Relaxed structures: Ti5Co4Cu

In Ti5Co4Cu, every Cu atom was replaced by Ag or Pt. Each began in the structure of Ti5Co4Cu, and the atoms and the lattice relaxed within its symmetry.

Ti5Co4Cu (P4/mmm), spin-polarized, relaxed in PBEsol (VASP):
{"group": "P4/mmm", "cell": {"a": 2.928, "c": 15.042}, "sites": [["Co", "2h", 0.5, 0.5, 0.0974], ["Co", "2h", 0.5, 0.5, 0.2926], ["Cu", "1d", 0.5, 0.5, 0.5], ["Ti", "1a", 0, 0, 0], ["Ti", "2g", 0, 0, 0.196], ["Ti", "2g", 0, 0, 0.3921]]}

Ti5Co4Ag (P4/mmm), held on the lattice of Ti5Co4Cu, relaxed in PBEsol (VASP):
{"group": "P4/mmm", "cell": {"a": 2.928, "c": 15.041}, "sites": [["Ag", "1d", 0.5, 0.5, 0.5], ["Co", "2h", 0.5, 0.5, 0.0927], ["Co", "2h", 0.5, 0.5, 0.2803], ["Ti", "1a", 0, 0, 0], ["Ti", "2g", 0, 0, 0.188], ["Ti", "2g", 0, 0, 0.3753]]}
